Crystal record: Sc2S2BrI (Pmm2)

The starting structure is a calculated one from the Open Quantum Materials Database.

How was it computed?
VASP relaxed the cell in HSE06+D3, with PBE PAW potentials (S, Sc_sv, Br, I_GW), a 450 eV cutoff, Gaussian smearing of 0.02 eV, 25% exact exchange screened at 0.2 1/Å, Pulay mixing, and energies, forces and stresses corrected to twice the k-points along each axis by r2SCAN's change. That geometry also served for GLLB-SC (GPAW). A copy was also relaxed with r2SCAN+D3(BJ) (our DFT code).

Computing times, on virtual CPUs of a shared AMD EPYC server
Method | k-points | One run
HSE06+D3 (VASP) | 4×3×2 | not given
r2SCAN+D3(BJ) (our DFT code) | 6×5×3 | 23 s on 1 CPU
GLLB-SC (GPAW) | 6×5×3 | not given
r2SCAN+rVV10 (VASP) | 6×5×3 | not given
TASK (VASP) | 6×5×3 | not given
HSEsol (VASP) | 4×3×2 | not given
One run is the wall time to compute the 6-atom cell from scratch, at fixed geometry with those k-points, plus any analysis of its bands, orbitals and charges, which differs between methods. Semilocal runs correct the energies, forces and stresses of HSE06+D3 (VASP) and HSEsol (VASP) for a coarse k-mesh, and a single run's time leaves them out.

Spin-orbit coupling is left out of the properties listed below, though the crystal holds I. The formation energy's elemental references include the Br2 molecule, the I2 molecule and the S8 molecule. HSE06+D3 (VASP): In tests on layered crystals, this functional mostly had a layer's own lattice within 1%, but put the layers 2 to 3% too far apart. The HSE06+D3 k-mesh is coarse, which can put its gap about 0.05 eV off.

Where are the atoms?
The crystal is orthorhombic (Pmm2). Its primitive cell in POSCAR format:
Sc2S2BrI
1.0
3.8295 0 0
0 -5.0744 0
0 0 -8.7442
S Sc Br I
2 2 1 1
Direct
0 0.5 0.9629
0.5 0 0.8044
0 0 0.0019
0.5 0.5 0.7665
0.5 0 0.2144
0 0.5 0.5238

What does the calculation predict?
Band gap (eV): HSE06+D3 gives 2.82, r2SCAN+D3(BJ) gives 2.05, GLLB-SC gives 3.31
Formation energy (eV/atom): r2SCAN+D3(BJ) gives −2.156
Volume per atom (Å³): HSE06+D3 gives 28.32, r2SCAN+D3(BJ) gives 27.43
Harmonic-mean hole mass (m_e): HSE06+D3 gives 0.48, r2SCAN+D3(BJ) gives 0.48, GLLB-SC gives 0.55

In HSE06+D3 the gap is nearly direct; the valence edge is mainly I p and S p.

What is known of its stability?
At 0 K, rVV10 in our DFT code finds no imaginary vibration at the zone centre.